Magnetic moments of GdPd2Ge (Pnma)

The starting structure is that of PrPd2Si (Pnma), with Pr replaced by Gd, and Si replaced by Ge.

VASP relaxed the atoms and the lattice in PBE+U, with PBE PAW potentials (Ge_d, Pd, Gd), a 520 eV cutoff, Gaussian smearing of 0.1 eV, U = 6 eV on Gd f and 4×4×5 k-points along the computed cell's own vectors. The spins are collinear and spin–orbit coupling is left out, so no moment has an orbital part. An atom's moment is the part within a sphere round it, so the atoms' moments needn't add up to the cell's. In a test, a search of spin orders like the one below ended with antiparallel spins for three in four known antiferromagnets, and with parallel ones for seven in eight ferromagnets.

Computing times, on virtual CPUs of a shared server
Method | k-points | Work | Runs | Total CPU time
PBE+U (VASP) | 4×4×5 | 1 cell of 16 atoms, relaxed | 5 | 11 h
A total includes any relaxation, mostly from another method's geometry, and further runs for band edges, spin states, other properties or references, whose cells and meshes can differ.

The PBE+U formation energy is against the pure elements, each relaxed by the same method, and has no fitted corrections. In a test on known compounds, such values lay typically 0.05 eV per atom from measured enthalpies, and over 0.18 in one case of ten. It doesn't show whether the crystal is stable against other compounds.

Net spin moment of the 16-atom cell: PBE+U gives 28.73 μB
Formation energy: PBE+U gives −0.869 eV/atom
Volume: PBE+U gives 18.94 Å³ per atom

In PBE+U the state given has parallel spins, and no gap or one of under 0.1 eV. Its spins started with sizes of 7 μB on Gd. The crystal was first relaxed from a start with parallel spins, and two other patterns of signs were then tried at that geometry. The first state is the one given. The nearest other had antiparallel spins that cancel, and lay 1 meV per atom of Gd above it. So small a difference leaves the true order open. The relaxation kept the symmetry of the atoms and their starting spins. Any distortions of under 0.02 Å were then averaged out.

The crystal is orthorhombic, Pnma (No. 62), with a = 7.515 Å, b = 7.126 Å, c = 5.660 Å. These and the sites are of the conventional cell, and the computed one has 16 atoms.

Element | Site | Position | Spin moment in PBE+U (μB)
Ge | 4c | 0.3795, 1/4, 0.3541 | −0.01
Pd | 8d | 0.1799, 0.0520, 0.0887 | −0.02
Gd | 4c | 0.0304, 1/4, 0.6454 | 6.91